Monoclinic In4AlGa3N7Sb from first principles

In4AlGa3N7Sb was modelled from In4Ga4N7P (Pm; itself made from GaN by substitution) by replacing 25% of the Ga by Al in an ordered pattern, then replacing P by Sb.

We optimised the atoms and lattice with plane-wave PBE in VASP, keeping the symmetry. For comparison we relaxed it with the machine-learned potential PET-MAD-S 1.6.

Computing times, on virtual CPUs of a shared server
Method | k-points | One run
PBE (VASP) | 4×9×4 | 2.6 min on 8 CPUs
PET-MAD-S 1.6 | n/a | under 1 s on 1 CPU
One run is the wall time to compute the 16-atom cell from scratch, at fixed geometry with those k-points, plus any analysis of its bands, orbitals and charges, which differs between methods.

The density of states is a broadened average over interpolated bands, and can be 20% or more from the value at the Fermi level itself.

The crystal is monoclinic (Pm). Its primitive cell in POSCAR format:
In4AlGa3N7Sb
1.0
0 0.3817 8.5852
-3.4656 0 0
0 -8.2637 0.0495
N Sb Al Ga In
7 1 1 3 4
Direct
0.5205 0 0.6494
0.6362 0.5 0.9496
0.2395 0.5 0.8883
0.4009 0 0.2591
0.1707 0.5 0.4977
0.6919 0.5 0.3827
0.8726 0 0.7164
0.9764 0 0.173
0.6745 0 0.8247
0.209 0 0.3838
0.7579 0.5 0.1563
0.581 0 0.422
0.3723 0.5 0.6766
0.404 0.5 0.0936
0.0862 0 0.8711
0.9064 0.5 0.556

Property | Method and value
Formation energy (eV/atom) | PBE gives −0.093, PET-MAD-S 1.6 gives −0.295
Volume per atom (Å³) | PBE gives 15.37, PET-MAD-S 1.6 gives 14.78
Bulk modulus (GPa) | PET-MAD-S 1.6 gives 135
Density of states within 0.4 eV of E_F (states/eV per atom) | PBE gives 0.07

It has no band gap in PBE. The tight-binding model GFN1-xTB has no result, as it failed a test of convergence.

At 0 K, PET-MAD-S 1.6 finds no imaginary vibration in a supercell of 64 atoms.